Orthorhombic SrLa7 from first principles

The starting structure is a calculated one from the Alexandria database (agm005548066).

We optimised the atoms and lattice with plane-wave r2SCAN in our DFT code, keeping the symmetry. We then ran the hybrid HSE06 (our DFT code) on the result. For comparison we relaxed it with PBEsol (our DFT code) and the machine-learned potential PET-OMAD-S.

Computing times, on virtual CPUs of a shared AMD EPYC server
Method | k-points | One run
r2SCAN (our DFT code) | 10×10×10 | 3.5 min on 2 CPUs
r2SCAN (VASP) | 10×10×10 | not given
PBEsol (our DFT code) | 10×10×10 | 2 min on 2 CPUs
r2SCAN+SOC (our DFT code) | 10×10×10 | 2.8 min on 8 CPUs
HSE06 (our DFT code) | 10×10×10 | 90 s on 16 CPUs
HISS (our DFT code) | 10×10×10 | 93 s on 16 CPUs
PET-OMAD-S | n/a | under 1 s on 1 CPU
One run is the wall time to compute the 8-atom cell from scratch, at fixed geometry with those k-points, plus any analysis of its bands, orbitals and charges, which differs between methods.

HSE06 tends to make a metal's bands too wide and its moments too large, so a GGA is often nearer to measurement. The density of states is a broadened average over interpolated bands, and can be 20% or more from the value at the Fermi level itself.

data_SrLa7
_symmetry_space_group_name_H-M 'Immm'
_symmetry_Int_Tables_number 71
_cell_length_a 3.795
_cell_length_b 11.778
_cell_length_c 14.137
_cell_angle_alpha 90
_cell_angle_beta 90
_cell_angle_gamma 90
loop_
_atom_site_label
_atom_site_fract_x
_atom_site_fract_y
_atom_site_fract_z
Sr1 0 0 0
La1 0 0.5 0
La2 0.5 0 0.2485
La3 0 0.2284 0.3664

At 0 K, PBEsol finds no imaginary vibration at the zone centre, though PET-OMAD-S finds it unstable, with imaginary vibration at the zone centre (down to 27i cm⁻¹). In r2SCAN it is unstable against its elements.

Formation energy (eV/atom): r2SCAN gives 0.043, PBEsol gives 0.059, PET-OMAD-S gives 0.026
Volume per atom (Å³): r2SCAN gives 39.49, PBEsol gives 36.13, PET-OMAD-S gives 35.75
Bulk modulus (GPa): PBEsol gives 24
Density of states at E_F (states/eV per atom): r2SCAN gives 1.55, HSE06 gives 1.30, PBEsol gives 1.56
Shear modulus (GPa): PBEsol gives 13
Debye temperature from elasticity (K): PBEsol gives 149
Highest phonon at Γ (cm⁻¹): PBEsol gives 103, PET-OMAD-S gives 94

It has no band gap in r2SCAN, and the states at the Fermi level are mainly La d. It has none in HSE06 or HISS either.